Relaxed structures: V5P3N

One point defect at a time was put into V5P3N: V vacancy (8-fold site); O interstitial. The perfect cell has 36 atoms. Its lattice was held, and the atoms relaxed.

V5P3N (P63/mcm), relaxed in r2SCAN:
{"group": "P6_3/mcm", "cell": {"a": 6.828, "c": 5.066}, "sites": [["N", "2b", 0, 0, 0], ["P", "6g", 0, 0.4041, 0.75], ["V", "4d", "1/3", "2/3", 0], ["V", "6g", 0, 0.2309, 0.25]]}

V5P3N (P63/mcm), relaxed in PBEsol:
{"group": "P6_3/mcm", "cell": {"a": 6.793, "c": 5.022}, "sites": [["N", "2b", 0, 0, 0], ["P", "6g", 0, 0.4043, 0.75], ["V", "4d", "1/3", "2/3", 0], ["V", "6g", 0, 0.2311, 0.25]]}

V5P3N (P63/mcm), relaxed in r2SCAN+rVV10:
{"group": "P6_3/mcm", "cell": {"a": 6.818, "c": 5.049}, "sites": [["N", "2b", 0, 0, 0], ["P", "6g", 0, 0.404, 0.75], ["V", "4d", "1/3", "2/3", 0], ["V", "6g", 0, 0.2312, 0.25]]}

A neutral V vacancy (8-fold site) in V5P3N (P63/mcm), 36-atom cell, relaxed in r2SCAN:
{"group": "P312", "cell": {"a": 6.828, "c": 10.133}, "sites": [["N", "1a", 0, 0, 0], ["N", "1b", 0, 0, 0.5], ["N", "2g", 0, 0, 0.2497], ["P", "6l", 0.0023, 0.4074, 0.372], ["P", "6l", 0.0057, 0.4104, 0.8817], ["V", "1d", "1/3", "2/3", 0.5], ["V", "1e", "2/3", "1/3", 0], ["V", "1f", "2/3", "1/3", 0.5], ["V", "2h", "1/3", "2/3", 0.2406], ["V", "2i", "2/3", "1/3", 0.2469], ["V", "6l", 0.0045, 0.2346, 0.1239], ["V", "6l", 0.2303, 0, 0.6252]]}

A neutral V vacancy (8-fold site) in V5P3N (P63/mcm), 36-atom cell, relaxed in PBEsol:
{"group": "P312", "cell": {"a": 6.793, "c": 10.044}, "sites": [["N", "1a", 0, 0, 0], ["N", "1b", 0, 0, 0.5], ["N", "2g", 0, 0, 0.2497], ["P", "6l", 0.0022, 0.4077, 0.3718], ["P", "6l", 0.0067, 0.4111, 0.8826], ["V", "1d", "1/3", "2/3", 0.5], ["V", "1e", "2/3", "1/3", 0], ["V", "1f", "2/3", "1/3", 0.5], ["V", "2h", "1/3", "2/3", 0.2399], ["V", "2i", "2/3", "1/3", 0.2466], ["V", "6l", 0.0001, 0.2306, 0.6252], ["V", "6l", 0.0029, 0.2338, 0.124]]}

A neutral V vacancy (8-fold site) in V5P3N (P63/mcm), 36-atom cell, relaxed in r2SCAN+rVV10:
{"group": "P312", "cell": {"a": 6.818, "c": 10.098}, "sites": [["N", "1a", 0, 0, 0], ["N", "1b", 0, 0, 0.5], ["N", "2g", 0, 0, 0.2497], ["P", "6l", 0.0022, 0.4073, 0.372], ["P", "6l", 0.0061, 0.4106, 0.882], ["V", "1d", "1/3", "2/3", 0.5], ["V", "1e", "2/3", "1/3", 0], ["V", "1f", "2/3", "1/3", 0.5], ["V", "2h", "1/3", "2/3", 0.2405], ["V", "2i", "2/3", "1/3", 0.2468], ["V", "6l", 0.0041, 0.2348, 0.124], ["V", "6l", 0.2307, 0, 0.6252]]}

A neutral O interstitial in V5P3N (P63/mcm), 36-atom cell, relaxed in r2SCAN:
37
Lattice="6.8281 0 0 -3.414 5.9133 0 0 0 10.1328" pbc="T T T"
V 3.486 1.996 0.026
V 0.072 3.918 0.026
N 0.066 0 0.08
V 1.643 0 1.342
P 4.085 0 1.34
V -0.752 1.374 1.318
P 1.425 2.403 1.279
P -1.99 3.51 1.279
V 2.662 4.539 1.318
N 0.001 0 2.535
V 3.412 1.986 2.534
V -0.002 3.927 2.534
P 2.738 0 3.727
V 5.189 0 3.724
V 0.757 1.364 3.753
P 5.397 2.402 3.782
P 1.983 3.511 3.782
V 4.171 4.549 3.753
N 6.776 0 5.006
V 3.326 2.002 5.046
V -0.088 3.912 5.046
V 5.867 1.457 6.044
V 2.453 4.456 6.044
V 1.621 0 6.067
P 3.947 0 6.199
P 1.299 2.357 6.391
P 4.713 3.556 6.391
O 6.127 0 7.423
V 3.434 1.957 7.605
V 0.02 3.957 7.605
N 0.66 0 7.781
P -1.29 2.35 8.815
P 2.124 3.563 8.815
P 2.884 0 8.97
V 0.964 1.416 9.098
V -2.45 4.497 9.098
V 5.206 0 9.21

A neutral O interstitial in V5P3N (P63/mcm), 36-atom cell, relaxed in PBEsol:
37
Lattice="6.7925 0 0 -3.3963 5.8825 0 0 0 10.0437" pbc="T T T"
V 3.457 1.985 0.028
V 0.061 3.898 0.028
N 0.052 0 0.077
V 1.626 0 1.327
P 4.057 0 1.32
V -0.755 1.368 1.308
P 1.411 2.391 1.271
P -1.985 3.492 1.271
V 2.641 4.515 1.308
N 0 0 2.513
V 3.395 1.974 2.512
V -0.002 3.908 2.512
P 2.73 0 3.7
V 5.169 0 3.696
V 0.76 1.36 3.72
P 5.375 2.39 3.75
P 1.979 3.493 3.75
V 4.156 4.523 3.72
N 6.751 0 4.963
V 3.319 1.989 4.997
V -0.077 3.894 4.997
V 1.622 0 6.018
V 5.856 1.448 5.998
V 2.46 4.435 5.998
P 3.945 0 6.146
P 1.304 2.347 6.329
P 4.7 3.536 6.329
O 6.091 0 7.358
V 3.416 1.939 7.535
V 0.02 3.944 7.535
N 0.658 0 7.711
P -1.293 2.341 8.741
P 2.103 3.541 8.741
P 2.85 0 8.889
V 0.943 1.412 9.02
V -2.454 4.47 9.02
V 5.169 0 9.117

A neutral O interstitial in V5P3N (P63/mcm), 36-atom cell, relaxed in r2SCAN+rVV10:
37
Lattice="6.8176 0 0 -3.4088 5.9042 0 0 0 10.0978" pbc="T T T"
V 3.479 1.993 0.025
V 0.071 3.911 0.025
N 0.064 0 0.077
V 1.641 0 1.334
P 4.078 0 1.336
V -0.753 1.374 1.315
P 1.421 2.399 1.275
P -1.987 3.505 1.275
V 2.656 4.53 1.315
N 0.001 0 2.526
V 3.407 1.983 2.525
V -0.002 3.921 2.525
P 2.734 0 3.715
V 5.179 0 3.715
V 0.759 1.364 3.741
V 4.167 4.54 3.741
P 5.39 2.398 3.769
P 1.981 3.506 3.769
N 6.766 0 4.991
V 3.322 1.999 5.031
V -0.086 3.905 5.031
V 1.622 0 6.045
V 5.86 1.458 6.028
V 2.452 4.446 6.028
P 3.946 0 6.178
P 1.298 2.352 6.37
P 4.707 3.552 6.37
O 6.116 0 7.397
V 3.428 1.951 7.579
V 0.019 3.954 7.579
N 0.661 0 7.753
P -1.288 2.345 8.781
P 2.121 3.559 8.781
P 2.875 0 8.94
V 0.961 1.418 9.064
V -2.448 4.486 9.064
V 5.195 0 9.178
